Relaxed structures: CuInS2

In CuInS2, one Cu atom in 8 was replaced by Be or Ca. All runs used one cell of 32 atoms, in which the atoms and the lattice relaxed.

CuInS2 (I-42d), relaxed in SG4 (VASP):
{"group": "I-42d", "cell": {"a": 5.48, "c": 11.036}, "sites": [["Cu", "4a", 0, 0, 0], ["In", "4b", 0, 0, 0.5], ["S", "8d", 0.218, 0.75, 0.125]]}

CuInS2 (I-42d), relaxed in WC (SIESTA):
{"group": "I-42d", "cell": {"a": 5.52, "c": 11.137}, "sites": [["Cu", "4a", 0, 0, 0], ["In", "4b", 0, 0, 0.5], ["S", "8d", 0.2176, 0.75, 0.125]]}

Be substituting for Cu in CuInS2 (I-42d), 1 in 8, relaxed in r2SCAN (our DFT code):
{"group": "I-4", "cell": {"a": 7.816, "c": 22.167}, "sites": [["Be", "2b", 0, 0, 0.5], ["Cu", "2a", 0, 0, 0], ["Cu", "2c", 0, 0.5, 0.25], ["Cu", "2d", 0, 0.5, 0.75], ["Cu", "8g", 0.2454, 0.2465, 0.6235], ["In", "4e", 0, 0, 0.2455], ["In", "4f", 0, 0.5, 0.5007], ["In", "8g", 0.2427, 0.7497, 0.6254], ["S", "8g", 0.0122, 0.7817, 0.4413], ["S", "8g", 0.0135, 0.2704, 0.1845], ["S", "8g", 0.0144, 0.7657, 0.9368], ["S", "8g", 0.0177, 0.2612, 0.6894]]}

Be substituting for Cu in CuInS2 (I-42d), 1 in 8, relaxed in PBEsol (our DFT code):
{"group": "I-4", "cell": {"a": 7.76, "c": 21.988}, "sites": [["Be", "2b", 0, 0, 0.5], ["Cu", "2a", 0, 0, 0], ["Cu", "2c", 0, 0.5, 0.25], ["Cu", "2d", 0, 0.5, 0.75], ["Cu", "8g", 0.2453, 0.246, 0.6234], ["In", "4e", 0, 0, 0.2454], ["In", "4f", 0, 0.5, 0.5014], ["In", "8g", 0.243, 0.7498, 0.6255], ["S", "8g", 0.0143, 0.7817, 0.4412], ["S", "8g", 0.016, 0.2727, 0.1845], ["S", "8g", 0.0165, 0.7682, 0.9368], ["S", "8g", 0.0198, 0.2632, 0.6894]]}

Be substituting for Cu in CuInS2 (I-42d), 1 in 8, relaxed in SG4 (VASP):
{"group": "I-4", "cell": {"a": 7.751, "c": 21.976}, "sites": [["Be", "2b", 0, 0, 0.5], ["Cu", "2a", 0, 0, 0], ["Cu", "2c", 0, 0.5, 0.25], ["Cu", "2d", 0, 0.5, 0.75], ["Cu", "8g", 0.2449, 0.2452, 0.6232], ["In", "4e", 0, 0, 0.2448], ["In", "4f", 0, 0.5, 0.501], ["In", "8g", 0.2418, 0.7498, 0.6255], ["S", "8g", 0.0135, 0.7826, 0.4414], ["S", "8g", 0.0153, 0.2728, 0.1841], ["S", "8g", 0.0161, 0.7676, 0.9367], ["S", "8g", 0.0201, 0.2623, 0.6897]]}

Be substituting for Cu in CuInS2 (I-42d), 1 in 8, relaxed in r2SCAN+D3(BJ)-ATM (our DFT code):
{"group": "I-4", "cell": {"a": 7.787, "c": 22.063}, "sites": [["Be", "2b", 0, 0, 0.5], ["Cu", "2a", 0, 0, 0], ["Cu", "2c", 0, 0.5, 0.25], ["Cu", "2d", 0, 0.5, 0.75], ["Cu", "8g", 0.2454, 0.2462, 0.6234], ["In", "4e", 0, 0, 0.2453], ["In", "4f", 0, 0.5, 0.5003], ["In", "8g", 0.2423, 0.7496, 0.6253], ["S", "8g", 0.0124, 0.7824, 0.4412], ["S", "8g", 0.0136, 0.2708, 0.1844], ["S", "8g", 0.0146, 0.7656, 0.9369], ["S", "8g", 0.0181, 0.2612, 0.6895]]}

Be substituting for Cu in CuInS2 (I-42d), 1 in 8, relaxed in HSE06 (our DFT code):
{"group": "I-4", "cell": {"a": 7.842, "c": 22.308}, "sites": [["Be", "2b", 0, 0, 0.5], ["Cu", "2a", 0, 0, 0], ["Cu", "2c", 0, 0.5, 0.25], ["Cu", "2d", 0, 0.5, 0.75], ["Cu", "8g", 0.2456, 0.2467, 0.6236], ["In", "4e", 0, 0, 0.2455], ["In", "4f", 0, 0.5, 0.5003], ["In", "8g", 0.2417, 0.7503, 0.625], ["S", "8g", 0.009, 0.7818, 0.4419], ["S", "8g", 0.0093, 0.2666, 0.1844], ["S", "8g", 0.0108, 0.7619, 0.9368], ["S", "8g", 0.0143, 0.2577, 0.6896]]}

Ca substituting for Cu in CuInS2 (I-42d), 1 in 8, relaxed in r2SCAN (our DFT code):
{"group": "I-4", "cell": {"a": 7.932, "c": 22.571}, "sites": [["Ca", "2b", 0, 0, 0.5], ["Cu", "2a", 0, 0, 0], ["Cu", "2c", 0, 0.5, 0.25], ["Cu", "2d", 0, 0.5, 0.75], ["Cu", "8g", 0.2387, 0.7517, 0.872], ["In", "4e", 0, 0, 0.2551], ["In", "4f", 0, 0.5, 0.5015], ["In", "8g", 0.236, 0.2402, 0.8702], ["S", "8g", 0.011, 0.7362, 0.4268], ["S", "8g", 0.0122, 0.2685, 0.6868], ["S", "8g", 0.0154, 0.7679, 0.9377], ["S", "8g", 0.0186, 0.2581, 0.1919]]}

Ca substituting for Cu in CuInS2 (I-42d), 1 in 8, relaxed in PBEsol (our DFT code):
{"group": "I-4", "cell": {"a": 7.869, "c": 22.398}, "sites": [["Ca", "2b", 0, 0, 0.5], ["Cu", "2a", 0, 0, 0], ["Cu", "2c", 0, 0.5, 0.25], ["Cu", "2d", 0, 0.5, 0.75], ["Cu", "8g", 0.2385, 0.752, 0.8719], ["In", "4e", 0, 0, 0.2553], ["In", "4f", 0, 0.5, 0.5018], ["In", "8g", 0.236, 0.2403, 0.8702], ["S", "8g", 0.0134, 0.7367, 0.4265], ["S", "8g", 0.0145, 0.2709, 0.6868], ["S", "8g", 0.0176, 0.7705, 0.9377], ["S", "8g", 0.0206, 0.2602, 0.192]]}

Ca substituting for Cu in CuInS2 (I-42d), 1 in 8, relaxed in SG4 (VASP):
{"group": "I-4", "cell": {"a": 7.863, "c": 22.386}, "sites": [["Ca", "2b", 0, 0, 0.5], ["Cu", "2a", 0, 0, 0], ["Cu", "2c", 0, 0.5, 0.25], ["Cu", "2d", 0, 0.5, 0.75], ["Cu", "8g", 0.2385, 0.7517, 0.8721], ["In", "4e", 0, 0, 0.2556], ["In", "4f", 0, 0.5, 0.5017], ["In", "8g", 0.2352, 0.2394, 0.87], ["S", "8g", 0.0124, 0.7362, 0.4262], ["S", "8g", 0.0138, 0.2709, 0.6866], ["S", "8g", 0.0173, 0.7702, 0.9378], ["S", "8g", 0.0211, 0.2596, 0.1922]]}

Ca substituting for Cu in CuInS2 (I-42d), 1 in 8, relaxed in r2SCAN+D3(BJ)-ATM (our DFT code):
{"group": "I-4", "cell": {"a": 7.898, "c": 22.488}, "sites": [["Ca", "2b", 0, 0, 0.5], ["Cu", "2a", 0, 0, 0], ["Cu", "2c", 0, 0.5, 0.25], ["Cu", "2d", 0, 0.5, 0.75], ["Cu", "8g", 0.2388, 0.7516, 0.8721], ["In", "4e", 0, 0, 0.2553], ["In", "4f", 0, 0.5, 0.5016], ["In", "8g", 0.2357, 0.2399, 0.8702], ["S", "8g", 0.011, 0.7363, 0.4267], ["S", "8g", 0.0123, 0.2689, 0.6867], ["S", "8g", 0.0158, 0.7684, 0.9377], ["S", "8g", 0.0192, 0.2582, 0.192]]}

Ca substituting for Cu in CuInS2 (I-42d), 1 in 8, relaxed in WC (SIESTA):
{"group": "I-4", "cell": {"a": 7.918, "c": 22.615}, "sites": [["Ca", "2b", 0, 0, 0.5], ["Cu", "2a", 0, 0, 0], ["Cu", "2c", 0, 0.5, 0.25], ["Cu", "2d", 0, 0.5, 0.75], ["Cu", "8g", 0.2393, 0.7512, 0.8721], ["In", "4e", 0, 0, 0.2552], ["In", "4f", 0, 0.5, 0.502], ["In", "8g", 0.2357, 0.2396, 0.8701], ["S", "8g", 0.0125, 0.7382, 0.4268], ["S", "8g", 0.014, 0.2709, 0.6868], ["S", "8g", 0.0176, 0.7712, 0.9375], ["S", "8g", 0.0215, 0.2603, 0.192]]}
